Relaxed structures: RhSbSe4

Sheets with different numbers of (100) layers were taken from layered RhSbSe4, stacked as in the bulk. Indices refer to the conventional cell of the ordered crystal (C2/m). Each sheet stands free in vacuum, and its atoms and in-plane lattice relaxed.

RhSbSe4 (C2/m), relaxed in r2SCAN+D3(BJ) (our DFT code):
{"group": "C2/m", "cell": {"a": 11.889, "b": 3.737, "c": 6.458, "beta": 100.71}, "sites": [["Rh", "2a", 0, 0, 0], ["Sb", "2d", 0, 0.5, 0.5], ["Se", "4i", 0.1164, 0.5, 0.8902], ["Se", "4i", 0.1282, 0, 0.3521]]}

A sheet of RhSbSe4 (C2/m), 1 layer, relaxed in HSE06+D3 (VASP):
6
Lattice="6.3954 0 0 0 3.7093 0 0 0 16.0649" pbc="T T F"
Se 1.983 0 6.54
Se 5.426 1.855 6.68
Rh 0 0 8.032
Sb 3.198 1.855 8.032
Se 0.969 1.855 9.385
Se 4.413 0 9.525

A sheet of RhSbSe4 (C2/m), 1 layer, relaxed in rVV10 (our DFT code):
6
Lattice="6.5925 0 0 0 3.806 0 0 0 16.0649" pbc="T T F"
Se 2.024 0 6.497
Se 5.612 1.903 6.646
Rh 0 0 8.032
Sb 3.296 1.903 8.032
Se 0.98 1.903 9.419
Se 4.568 0 9.568

A sheet of RhSbSe4 (C2/m), 1 layer, relaxed in r2SCAN+D3(BJ) (our DFT code):
6
Lattice="6.4453 0 0 0 3.7277 0 0 0 16.0649" pbc="T T F"
Se 1.991 0 6.528
Se 5.474 1.864 6.669
Rh 0 0 8.032
Sb 3.223 1.864 8.032
Se 0.971 1.864 9.396
Se 4.454 0 9.537

A sheet of RhSbSe4 (C2/m), 2 layers, relaxed in HSE06+D3 (VASP):
12
Lattice="6.397 0 0 0 3.7108 0 0 0 21.8478" pbc="T T F"
Se 1.978 0 6.438
Se 5.428 1.855 6.579
Rh 6.395 0 7.933
Sb 3.196 1.855 7.926
Se 0.967 1.855 9.282
Se 4.411 0 9.419
Se 3.06 1.855 12.428
Se 0.107 0 12.566
Sb 4.275 0 13.921
Rh 1.076 1.855 13.915
Se 2.043 0 15.269
Se 5.493 1.855 15.41

A sheet of RhSbSe4 (C2/m), 2 layers, relaxed in rVV10 (our DFT code):
12
Lattice="6.6076 0 0 0 3.8188 0 0 0 21.8478" pbc="T T F"
Se 2.02 0 6.489
Se 5.632 1.909 6.64
Rh 6.605 0 8.031
Sb 3.302 1.909 8.01
Se 0.976 1.909 9.411
Se 4.576 0 9.558
Se 3.14 1.909 12.29
Se 0.134 0 12.437
Sb 4.415 0 13.838
Rh 1.112 1.909 13.817
Se 2.085 0 15.208
Se 5.697 1.909 15.359

A sheet of RhSbSe4 (C2/m), 2 layers, relaxed in r2SCAN+D3(BJ) (our DFT code):
12
Lattice="6.4514 0 0 0 3.7318 0 0 0 21.8478" pbc="T T F"
Se 1.985 0 6.488
Se 5.477 1.866 6.629
Rh 6.445 0 7.994
Sb 3.22 1.866 7.985
Se 0.962 1.866 9.353
Se 4.455 0 9.491
Se 3.08 1.866 12.357
Se 0.121 0 12.495
Sb 4.315 0 13.863
Rh 1.089 1.866 13.854
Se 2.058 0 15.219
Se 5.55 1.866 15.36

A sheet of RhSbSe4 (C2/m), 3 layers, relaxed in HSE06+D3 (VASP):
18
Lattice="6.397 0 0 0 3.7116 0 0 0 27.6307" pbc="T T F"
Se 1.941 0 6.346
Se 5.39 1.856 6.487
Rh 6.357 0 7.841
Sb 3.158 1.856 7.834
Se 0.929 1.856 9.19
Se 4.374 0 9.327
Se 3.055 1.856 12.327
Se 0.108 0 12.464
Sb 4.272 0 13.815
Rh 1.074 1.856 13.815
Se 2.04 0 15.167
Se 5.49 1.856 15.303
Se 4.171 0 18.304
Se 1.219 1.856 18.441
Rh 2.188 0 19.79
Sb 5.387 1.856 19.797
Se 3.154 1.856 21.144
Se 0.207 0 21.285

A sheet of RhSbSe4 (C2/m), 3 layers, relaxed in rVV10 (our DFT code):
18
Lattice="6.6136 0 0 0 3.8226 0 0 0 27.6307" pbc="T T F"
Se 2.021 0 6.485
Se 5.636 1.911 6.636
Rh 6.61 0 8.026
Sb 3.304 1.911 8.005
Se 0.975 1.911 9.404
Se 4.581 0 9.552
Se 3.135 1.911 12.28
Se 0.137 0 12.429
Sb 4.417 0 13.815
Rh 1.11 1.911 13.815
Se 2.083 0 15.202
Se 5.699 1.911 15.35
Se 4.253 0 18.079
Se 1.245 1.911 18.227
Rh 2.224 0 19.605
Sb 5.53 1.911 19.626
Se 3.198 1.911 20.995
Se 0.2 0 21.146

A sheet of RhSbSe4 (C2/m), 3 layers, relaxed in r2SCAN+D3(BJ) (our DFT code):
18
Lattice="6.4531 0 0 0 3.7334 0 0 0 27.6307" pbc="T T F"
Se 1.963 0 6.456
Se 5.456 1.867 6.596
Rh 6.425 0 7.961
Sb 3.198 1.867 7.952
Se 0.94 1.867 9.319
Se 4.434 0 9.457
Se 3.073 1.867 12.316
Se 0.117 0 12.454
Sb 4.31 0 13.815
Rh 1.083 1.867 13.815
Se 2.049 0 15.177
Se 5.547 1.867 15.314
Se 4.186 0 18.173
Se 1.226 1.867 18.312
Rh 2.195 0 19.67
Sb 5.421 1.867 19.679
Se 3.164 1.867 21.034
Se 0.204 0 21.175

A sheet of RhSbSe4 (C2/m), 4 layers, relaxed in HSE06+D3 (VASP):
24
Lattice="6.3998 0 0 0 3.7123 0 0 0 33.4136" pbc="T T F"
Se 1.962 0 6.346
Se 5.414 1.856 6.487
Rh 6.381 0 7.841
Sb 3.18 1.856 7.833
Se 0.949 1.856 9.188
Se 4.397 0 9.326
Se 3.05 1.856 12.272
Se 0.104 0 12.409
Sb 4.269 0 13.758
Rh 1.069 1.856 13.759
Se 2.034 0 15.109
Se 5.488 1.856 15.246
Se 4.135 0 18.168
Se 1.189 1.856 18.305
Rh 2.154 0 19.655
Sb 5.354 1.856 19.655
Se 3.119 1.856 21.005
Se 0.173 0 21.142
Se 5.226 1.856 24.088
Se 2.274 0 24.225
Sb 0.043 0 25.581
Rh 3.242 1.856 25.573
Se 4.209 0 26.926
Se 1.262 1.856 27.068

A sheet of RhSbSe4 (C2/m), 4 layers, relaxed in rVV10 (our DFT code):
24
Lattice="6.6169 0 0 0 3.8248 0 0 0 33.4136" pbc="T T F"
Se 2.023 0 6.484
Se 5.642 1.912 6.635
Rh 6.616 0 8.025
Sb 3.308 1.912 8.003
Se 0.978 1.912 9.402
Se 4.585 0 9.55
Se 3.138 1.912 12.276
Se 0.138 0 12.423
Sb 4.421 0 13.81
Rh 1.112 1.912 13.809
Se 2.084 0 15.195
Se 5.705 1.912 15.345
Se 4.245 0 18.069
Se 1.248 1.912 18.218
Rh 2.22 0 19.604
Sb 5.529 1.912 19.603
Se 3.194 1.912 20.99
Se 0.194 0 21.138
Se 5.364 1.912 23.864
Se 2.355 0 24.012
Sb 0.024 0 25.411
Rh 3.334 1.912 25.389
Se 4.307 0 26.779
Se 1.309 1.912 26.929

A sheet of RhSbSe4 (C2/m), 4 layers, relaxed in r2SCAN+D3(BJ) (our DFT code):
24
Lattice="6.4547 0 0 0 3.7346 0 0 0 33.4136" pbc="T T F"
Se 1.98 0 6.443
Se 5.474 1.867 6.583
Rh 6.443 0 7.948
Sb 3.215 1.867 7.938
Se 0.956 1.867 9.305
Se 4.451 0 9.444
Se 3.071 1.867 12.29
Se 0.115 0 12.428
Sb 4.308 0 13.789
Rh 1.081 1.867 13.789
Se 2.046 0 15.149
Se 5.546 1.867 15.288
Se 4.159 0 18.126
Se 1.204 1.867 18.264
Rh 2.17 0 19.625
Sb 5.397 1.867 19.624
Se 3.136 1.867 20.986
Se 0.18 0 21.123
Se 5.255 1.867 23.97
Se 2.294 0 24.109
Sb 0.035 0 25.476
Rh 3.263 1.867 25.466
Se 4.231 0 26.83
Se 1.271 1.867 26.971
